Relaxed structures: Sc3CoCu2

In Sc3CoCu2, one Sc atom in 12 (14-fold site) was replaced by Ti or Ta. All runs used one cell of 24 atoms, in which the atoms and the lattice relaxed.

Sc3CoCu2 (P4/mmm), spin-polarized, relaxed in PBEsol:
{"group": "P4/mmm", "cell": {"a": 3.135, "c": 9.689}, "sites": [["Co", "1d", 0.5, 0.5, 0.5], ["Cu", "2h", 0.5, 0.5, 0.1724], ["Sc", "1a", 0, 0, 0], ["Sc", "2g", 0, 0, 0.3439]]}

Sc3CoCu2 (P4/mmm), spin-polarized, relaxed in HSE06 (doubtful):
{"group": "P4/mmm", "cell": {"a": 3.22, "c": 9.908}, "sites": [["Co", "1d", 0.5, 0.5, 0.5], ["Cu", "2h", 0.5, 0.5, 0.1711], ["Sc", "1a", 0, 0, 0], ["Sc", "2g", 0, 0, 0.3427]]}

Ti substituting for Sc (14-fold site) in Sc3CoCu2 (P4/mmm), 1 in 12, spin-polarized, relaxed in PBEsol:
{"group": "I4mm", "cell": {"a": 6.255, "c": 19.215}, "sites": [["Co", "8c", 0.2415, 0.2415, 0.2464], ["Cu", "8c", 0.2318, 0.2318, 0.0896], ["Cu", "8c", 0.249, 0.249, 0.4135], ["Sc", "2a", 0, 0, 0.3298], ["Sc", "2a", 0, 0, 0.5033], ["Sc", "2a", 0, 0, 0.6688], ["Sc", "2a", 0, 0, 0.8258], ["Sc", "2a", 0, 0, 0.9979], ["Sc", "4b", 0, 0.5, 0.0008], ["Sc", "4b", 0, 0.5, 0.171], ["Sc", "4b", 0, 0.5, 0.3275], ["Ti", "2a", 0, 0, 0.1773]]}

Ta substituting for Sc (14-fold site) in Sc3CoCu2 (P4/mmm), 1 in 12, spin-polarized, relaxed in PBEsol:
{"group": "I4mm", "cell": {"a": 6.293, "c": 19.133}, "sites": [["Co", "8c", 0.2391, 0.2391, 0.2462], ["Cu", "8c", 0.2343, 0.2343, 0.0893], ["Cu", "8c", 0.2475, 0.2475, 0.9135], ["Sc", "2a", 0, 0, 0.3319], ["Sc", "2a", 0, 0, 0.5028], ["Sc", "2a", 0, 0, 0.6692], ["Sc", "2a", 0, 0, 0.8258], ["Sc", "2a", 0, 0, 0.999], ["Sc", "4b", 0, 0.5, 0.0005], ["Sc", "4b", 0, 0.5, 0.1711], ["Sc", "4b", 0, 0.5, 0.3279], ["Ta", "2a", 0, 0, 0.1764]]}

Ta substituting for Sc (14-fold site) in Sc3CoCu2 (P4/mmm), 1 in 12, spin-polarized, relaxed in HSE06 (doubtful):
{"group": "I4mm", "cell": {"a": 6.438, "c": 19.608}, "sites": [["Co", "8c", 0.2425, 0.2425, 0.2465], ["Cu", "8c", 0.2315, 0.2315, 0.0887], ["Cu", "8c", 0.2488, 0.2488, 0.4144], ["Sc", "2a", 0, 0, 0.3299], ["Sc", "2a", 0, 0, 0.5033], ["Sc", "2a", 0, 0, 0.6691], ["Sc", "2a", 0, 0, 0.8275], ["Sc", "2a", 0, 0, 0.9987], ["Sc", "4b", 0, 0.5, 0.0008], ["Sc", "4b", 0, 0.5, 0.1699], ["Sc", "4b", 0, 0.5, 0.3286], ["Ta", "2a", 0, 0, 0.1745]]}
